Relaxed structures: BaNiCu2

One point defect at a time was put into BaNiCu2: Ni vacancy; Cu-on-Ni antisite; Cu vacancy (site 2 of 2). The perfect cell has 32 atoms. Its lattice was held, and the atoms relaxed.

BaNiCu2 (R3m), relaxed in r2SCAN+rVV10:
{"group": "R3m", "cell": {"a": 4.175, "c": 16.017}, "sites": [["Ba", "3a", 0, 0, 0.0007], ["Cu", "3a", 0, 0, 0.5029], ["Cu", "3a", 0, 0, 0.8163], ["Ni", "3a", 0, 0, 0.1828]]}

A neutral Ni vacancy in BaNiCu2 (R3m), 32-atom cell, relaxed in r2SCAN:
{"group": "R3m", "cell": {"a": 8.392, "c": 32.289}, "sites": [["Ba", "3a", 0, 0, 0.5063], ["Ba", "3a", 0, 0, 0.9995], ["Ba", "9b", 0.003, 0.5015, 0.001], ["Ba", "9b", 0.1671, 0.3343, 0.8331], ["Cu", "3a", 0, 0, 0.2554], ["Cu", "3a", 0, 0, 0.4109], ["Cu", "3a", 0, 0, 0.7501], ["Cu", "3a", 0, 0, 0.9067], ["Cu", "9b", 0.0062, 0.5031, 0.908], ["Cu", "9b", 0.1667, 0.3334, 0.7411], ["Cu", "9b", 0.1668, 0.3335, 0.0847], ["Cu", "9b", 0.1668, 0.3336, 0.5827], ["Ni", "3a", 0, 0, 0.0901], ["Ni", "9b", 0.0021, 0.501, 0.5916], ["Ni", "9b", 0.1668, 0.3335, 0.4245]]}

A neutral Ni vacancy in BaNiCu2 (R3m), 32-atom cell, relaxed in PBEsol:
{"group": "R3m", "cell": {"a": 8.334, "c": 31.722}, "sites": [["Ba", "3a", 0, 0, 0.0004], ["Ba", "3a", 0, 0, 0.4943], ["Ba", "9b", 0.0009, 0.5004, 0.5], ["Ba", "9b", 0.168, 0.336, 0.3323], ["Cu", "3a", 0, 0, 0.0935], ["Cu", "3a", 0, 0, 0.2497], ["Cu", "3a", 0, 0, 0.5899], ["Cu", "3a", 0, 0, 0.7447], ["Cu", "9b", 0.0001, 0.5, 0.5926], ["Cu", "9b", 0.0001, 0.5001, 0.2487], ["Cu", "9b", 0.1673, 0.3346, 0.084], ["Cu", "9b", 0.1694, 0.3387, 0.4258], ["Ni", "3a", 0, 0, 0.9092], ["Ni", "9b", 0.0002, 0.5001, 0.9083], ["Ni", "9b", 0.1677, 0.3354, 0.7413]]}

A neutral Ni vacancy in BaNiCu2 (R3m), 32-atom cell, relaxed in r2SCAN+rVV10:
{"group": "R3m", "cell": {"a": 8.35, "c": 32.034}, "sites": [["Ba", "3a", 0, 0, 0.0005], ["Ba", "3a", 0, 0, 0.4941], ["Ba", "9b", 0.0011, 0.5005, 0.5003], ["Ba", "9b", 0.168, 0.3359, 0.3325], ["Cu", "3a", 0, 0, 0.0935], ["Cu", "3a", 0, 0, 0.2498], ["Cu", "3a", 0, 0, 0.5895], ["Cu", "3a", 0, 0, 0.7446], ["Cu", "9b", 0.0001, 0.5001, 0.5925], ["Cu", "9b", 0.0002, 0.5001, 0.2486], ["Cu", "9b", 0.167, 0.3339, 0.0838], ["Cu", "9b", 0.1695, 0.339, 0.4256], ["Ni", "3a", 0, 0, 0.9095], ["Ni", "9b", 0.0001, 0.5001, 0.9085], ["Ni", "9b", 0.1678, 0.3355, 0.7415]]}

A neutral Cu-on-Ni antisite in BaNiCu2 (R3m), 32-atom cell, relaxed in r2SCAN:
{"group": "R3m", "cell": {"a": 8.392, "c": 32.289}, "sites": [["Ba", "3a", 0, 0, 0.0004], ["Ba", "3a", 0, 0, 0.499], ["Ba", "9b", 0.0036, 0.5018, 0.0009], ["Ba", "9b", 0.1667, 0.3334, 0.8334], ["Cu", "3a", 0, 0, 0.2523], ["Cu", "3a", 0, 0, 0.408], ["Cu", "3a", 0, 0, 0.5937], ["Cu", "3a", 0, 0, 0.7513], ["Cu", "3a", 0, 0, 0.9081], ["Cu", "9b", 0, 0.5, 0.4084], ["Cu", "9b", 0.0001, 0.5001, 0.7513], ["Cu", "9b", 0.0016, 0.5008, 0.9082], ["Cu", "9b", 0.1673, 0.3346, 0.5843], ["Ni", "3a", 0, 0, 0.0908], ["Ni", "9b", 0, 0.5, 0.091], ["Ni", "9b", 0.0003, 0.5002, 0.5914]]}

A neutral Cu-on-Ni antisite in BaNiCu2 (R3m), 32-atom cell, relaxed in PBEsol:
{"group": "R3m", "cell": {"a": 8.334, "c": 31.722}, "sites": [["Ba", "3a", 0, 0, 0.5009], ["Ba", "3a", 0, 0, 0.9996], ["Ba", "9b", 0, 0.5, 0.4999], ["Ba", "9b", 0.1686, 0.3372, 0.3324], ["Cu", "3a", 0, 0, 0.0924], ["Cu", "3a", 0, 0, 0.2489], ["Cu", "3a", 0, 0, 0.4058], ["Cu", "3a", 0, 0, 0.5924], ["Cu", "3a", 0, 0, 0.7478], ["Cu", "9b", 0.0011, 0.5006, 0.749], ["Cu", "9b", 0.1667, 0.3334, 0.9255], ["Cu", "9b", 0.1667, 0.3334, 0.5821], ["Cu", "9b", 0.1674, 0.3347, 0.4256], ["Ni", "3a", 0, 0, 0.9087], ["Ni", "9b", 0.1667, 0.3334, 0.2418], ["Ni", "9b", 0.1668, 0.3336, 0.7415]]}

A neutral Cu-on-Ni antisite in BaNiCu2 (R3m), 32-atom cell, relaxed in r2SCAN+rVV10:
{"group": "R3m", "cell": {"a": 8.35, "c": 32.034}, "sites": [["Ba", "3a", 0, 0, 0.5009], ["Ba", "3a", 0, 0, 0.9997], ["Ba", "9b", 0, 0.5, 0.5], ["Ba", "9b", 0.1685, 0.3371, 0.3325], ["Cu", "3a", 0, 0, 0.0923], ["Cu", "3a", 0, 0, 0.2488], ["Cu", "3a", 0, 0, 0.4059], ["Cu", "3a", 0, 0, 0.5922], ["Cu", "3a", 0, 0, 0.7477], ["Cu", "9b", 0.0011, 0.5006, 0.749], ["Cu", "9b", 0.1667, 0.3334, 0.9253], ["Cu", "9b", 0.1667, 0.3335, 0.582], ["Cu", "9b", 0.1674, 0.3348, 0.4255], ["Ni", "3a", 0, 0, 0.9089], ["Ni", "9b", 0.1667, 0.3333, 0.242], ["Ni", "9b", 0.1668, 0.3337, 0.7416]]}

A neutral Cu vacancy (site 2 of 2) in BaNiCu2 (R3m), 32-atom cell, relaxed in r2SCAN:
{"group": "R3m", "cell": {"a": 8.392, "c": 32.289}, "sites": [["Ba", "3a", 0, 0, 0.5003], ["Ba", "3a", 0, 0, 0.9917], ["Ba", "9b", 0.0007, 0.5003, 0.0008], ["Ba", "9b", 0.0016, 0.5008, 0.5009], ["Cu", "3a", 0, 0, 0.2507], ["Cu", "3a", 0, 0, 0.4088], ["Cu", "3a", 0, 0, 0.7524], ["Cu", "9b", 0.0003, 0.5001, 0.7516], ["Cu", "9b", 0.167, 0.334, 0.7418], ["Cu", "9b", 0.1675, 0.335, 0.2418], ["Cu", "9b", 0.1685, 0.3369, 0.5856], ["Ni", "3a", 0, 0, 0.0889], ["Ni", "3a", 0, 0, 0.591], ["Ni", "9b", 0.1668, 0.3336, 0.4252], ["Ni", "9b", 0.1687, 0.3373, 0.9252]]}

A neutral Cu vacancy (site 2 of 2) in BaNiCu2 (R3m), 32-atom cell, relaxed in PBEsol:
{"group": "R3m", "cell": {"a": 8.334, "c": 31.722}, "sites": [["Ba", "3a", 0, 0, 0.0076], ["Ba", "3a", 0, 0, 0.4997], ["Ba", "9b", 0.167, 0.334, 0.3326], ["Ba", "9b", 0.1676, 0.3352, 0.8324], ["Cu", "3a", 0, 0, 0.2479], ["Cu", "3a", 0, 0, 0.5918], ["Cu", "3a", 0, 0, 0.7495], ["Cu", "9b", 0.0006, 0.5003, 0.5921], ["Cu", "9b", 0.0017, 0.5009, 0.092], ["Cu", "9b", 0.0048, 0.5024, 0.7478], ["Cu", "9b", 0.1668, 0.3335, 0.5818], ["Ni", "3a", 0, 0, 0.4087], ["Ni", "3a", 0, 0, 0.9106], ["Ni", "9b", 0.0003, 0.5001, 0.9077], ["Ni", "9b", 0.0035, 0.5017, 0.4076]]}

A neutral Cu vacancy (site 2 of 2) in BaNiCu2 (R3m), 32-atom cell, relaxed in r2SCAN+rVV10:
{"group": "R3m", "cell": {"a": 8.35, "c": 32.034}, "sites": [["Ba", "3a", 0, 0, 0.0078], ["Ba", "3a", 0, 0, 0.4998], ["Ba", "9b", 0.167, 0.334, 0.3326], ["Ba", "9b", 0.1678, 0.3356, 0.8324], ["Cu", "3a", 0, 0, 0.2477], ["Cu", "3a", 0, 0, 0.5916], ["Cu", "3a", 0, 0, 0.7493], ["Cu", "9b", 0.0007, 0.5004, 0.5919], ["Cu", "9b", 0.0018, 0.5009, 0.0918], ["Cu", "9b", 0.0043, 0.5021, 0.7478], ["Cu", "9b", 0.1668, 0.3336, 0.5818], ["Ni", "3a", 0, 0, 0.4088], ["Ni", "3a", 0, 0, 0.9107], ["Ni", "9b", 0.0003, 0.5002, 0.9078], ["Ni", "9b", 0.0035, 0.5017, 0.4079]]}
